Na2Mn2CS (P4mm)

The starting structure is that of NaMnP (P4/nmm), with P replaced by equal parts of C and S in one ordered arrangement.

How was it computed?
PBEsol: plane-wave DFT (VASP), gave the structure
SevenNet-l3i5: machine-learned potential, relaxed for itself
LAK: meta-GGA DFT (VASP), at the PBEsol geometry

Computing times, on virtual CPUs of a shared server
Method | k-points | One run
PBEsol (VASP) | 10×10×4 | 5.4 min on 1 CPU
LAK (VASP) | 10×10×4 | 11 min on 6 CPUs
SevenNet-l3i5 | n/a | under 1 s on 1 CPU
One run is the wall time to compute the 6-atom cell from scratch, at fixed geometry with those k-points, plus any analysis of its bands, orbitals and charges, which differs between methods.

The density of states is a broadened average over interpolated bands, and can be 20% or more from the value at the Fermi level itself. The formation energy's elemental references include diamond-cubic C, antiferromagnetic fcc Mn and the S8 molecule. Bulk Na2Mn2CS was computed with parallel spins. At its relaxed geometry under PBEsol, the lower of two antiparallel starts ends about 35 meV per magnetic atom higher, and no other order was tried.

Where are the atoms?
The crystal is tetragonal (P4mm). Its primitive cell in POSCAR format:
Na2Mn2CS
1.0
3.522 0 0
0 -3.522 0
0 0 -8.6146
C Na S Mn
1 2 1 2
Direct
0 0 0.1067
0.5 0.5 0.3065
0 0 0.688
0.5 0.5 0.8625
0.5 0 0.0181
0 0.5 0.0181

What does the calculation predict?
Formation energy (eV/atom): PBEsol gives −0.215, SevenNet-l3i5 gives −0.319
Spin moment per atom (μB): PBEsol gives 0.34, LAK gives 0.65
Volume per atom (Å³): PBEsol gives 17.81, SevenNet-l3i5 gives 19.13
Bulk modulus (GPa): SevenNet-l3i5 gives 25
Density of states at E_F (states/eV per atom): PBEsol gives 0.65, LAK gives 0.42

It has no band gap in PBEsol, and the states at the Fermi level are mainly Mn d.

What is known of its stability?
At 0 K, SevenNet-l3i5 finds no imaginary vibration in a supercell of 24 atoms.